TiNi3Li2 (P4/mmm)

TiNi3Li2 was built from TiNi3Zn2 (P4/mmm) by replacing Zn by Li.

The geometry is from r2SCAN (our DFT code, 500 eV cutoff) under symmetry constraints. Values from PBEsol (our DFT code) follow a separate relaxation.

Computing times, on virtual CPUs of a shared AMD EPYC server
Method | k-points | One run
r2SCAN (our DFT code) | 13×13×4 | 41 s on 1 CPU
PBEsol (our DFT code) | 13×13×4 | 31 s on 1 CPU
MGGAC (VASP) | 13×13×4 | not given
r2SCAN+SOC (our DFT code) | 13×13×4 | 71 s on 1 CPU
HSE06 (our DFT code) | 7×7×2 | 44 s on 1 CPU
One run is the wall time to compute the 6-atom cell from scratch, at fixed geometry with those k-points, plus any analysis of its bands, orbitals and charges, which differs between methods.

The cell's proportions changed by 34% as it relaxed. The properties listed below are for a state with no moment on Ni.

Property | r2SCAN | PBEsol
Formation energy (eV/atom) | −0.071 | −0.101
Volume per atom (Å³) | 11.74 | 11.57
Bulk modulus (GPa) | n/a | 106
Shear modulus (GPa) | n/a | 47
Highest TO phonon at Γ (cm⁻¹) | n/a | 533

It has no band gap in r2SCAN. The machine-learned potential MACE-MPA-0 has no result, as it relaxes the parent to another structure.

At 0 K, PBEsol finds no imaginary vibration at the zone centre.

The crystal is tetragonal (P4/mmm). Its primitive cell in extended XYZ format, in Å:
6
Lattice="2.9765 0 0 0 2.9765 0 0 0 7.9481" pbc="T T T"
Ti 0 0 0
Ni 1.488 1.488 3.974
Ni 1.488 1.488 1.367
Ni 1.488 1.488 6.581
Li 0 0 2.748
Li 0 0 5.2